Relaxed structures: AlSc2InN4

In AlSc2InN4, a fraction x of the In atoms was replaced by Ga. Every composition used one cell of 24 atoms with 3 of these sites, and the atoms and the lattice relaxed.

AlSc2InN4 (started in P2/m), relaxed in rev-vdW-DF2 (CP2K):
{"group": "P-1", "cell": {"a": 3.181, "b": 5.386, "c": 5.51, "alpha": 109.59, "beta": 90.0, "gamma": 90.01}, "sites": [["Al", "1f", 0.5, 0, 0.5], ["In", "1a", 0, 0, 0], ["N", "2i", 0.0005, 0.7549, 0.2648], ["N", "2i", 0.5, 0.75, 0.7313], ["Sc", "1e", 0.5, 0.5, 0], ["Sc", "1g", 0, 0.5, 0.5]]}

Al3Sc6In2GaN12 (P-1), relaxed in PBEsol (VASP):
{"group": "P-1", "cell": {"a": 6.168, "b": 6.264, "c": 6.92, "alpha": 76.82, "beta": 78.25, "gamma": 89.89}, "sites": [["Al", "1c", 0, 0.5, 0], ["Al", "2i", 0.3295, 0.8341, 0.6704], ["Ga", "1a", 0, 0, 0], ["In", "2i", 0.3326, 0.3318, 0.667], ["N", "2i", 0.0829, 0.5922, 0.6735], ["N", "2i", 0.0851, 0.069, 0.6751], ["N", "2i", 0.2364, 0.2531, 0.0056], ["N", "2i", 0.2441, 0.749, 0.9927], ["N", "2i", 0.4149, 0.925, 0.3421], ["N", "2i", 0.4234, 0.4052, 0.3256], ["Sc", "1d", 0.5, 0, 0], ["Sc", "1e", 0.5, 0.5, 0], ["Sc", "2i", 0.1643, 0.6698, 0.3305], ["Sc", "2i", 0.1666, 0.1664, 0.3324]]}

Al3Sc6In2GaN12 (P-1), relaxed in rev-vdW-DF2 (CP2K):
{"group": "P-1", "cell": {"a": 6.209, "b": 6.31, "c": 6.969, "alpha": 76.79, "beta": 78.28, "gamma": 89.88}, "sites": [["Al", "1c", 0, 0.5, 0], ["Al", "2i", 0.3294, 0.8342, 0.6707], ["Ga", "1a", 0, 0, 0], ["In", "2i", 0.3327, 0.332, 0.6668], ["N", "2i", 0.0822, 0.5927, 0.6732], ["N", "2i", 0.0846, 0.0688, 0.674], ["N", "2i", 0.2368, 0.2536, 0.0063], ["N", "2i", 0.245, 0.7486, 0.9929], ["N", "2i", 0.4144, 0.9255, 0.3417], ["N", "2i", 0.4231, 0.4045, 0.3245], ["Sc", "1d", 0.5, 0, 0], ["Sc", "1e", 0.5, 0.5, 0], ["Sc", "2i", 0.1642, 0.6699, 0.3305], ["Sc", "2i", 0.1667, 0.1664, 0.3322]]}

Al3Sc6InGa2N12 (P-1), relaxed in PBEsol (VASP):
{"group": "P-1", "cell": {"a": 6.118, "b": 6.208, "c": 6.853, "alpha": 76.87, "beta": 78.23, "gamma": 89.98}, "sites": [["Al", "1g", 0, 0.5, 0.5], ["Al", "2i", 0.3365, 0.8325, 0.1633], ["Ga", "2i", 0.3353, 0.3361, 0.165], ["In", "1b", 0, 0, 0.5], ["N", "2i", 0.0889, 0.5849, 0.1754], ["N", "2i", 0.0974, 0.0807, 0.1585], ["N", "2i", 0.2478, 0.2641, 0.4942], ["N", "2i", 0.2511, 0.7408, 0.4915], ["N", "2i", 0.4229, 0.9185, 0.8404], ["N", "2i", 0.4261, 0.4108, 0.8406], ["Sc", "1f", 0.5, 0, 0.5], ["Sc", "1h", 0.5, 0.5, 0.5], ["Sc", "2i", 0.167, 0.1676, 0.8334], ["Sc", "2i", 0.1685, 0.6646, 0.8358]]}

AlSc2GaN4 (started in P2/m), relaxed in rev-vdW-DF2 (CP2K):
{"group": "P-1", "cell": {"a": 3.091, "b": 5.256, "c": 5.359, "alpha": 109.9, "beta": 90.01, "gamma": 90.01}, "sites": [["Al", "1f", 0.5, 0, 0.5], ["Ga", "1a", 0, 0, 0], ["N", "2i", 0.0004, 0.2364, 0.7392], ["N", "2i", 0.4997, 0.2367, 0.2523], ["Sc", "1e", 0.5, 0.5, 0], ["Sc", "1g", 0, 0.5, 0.5]]}
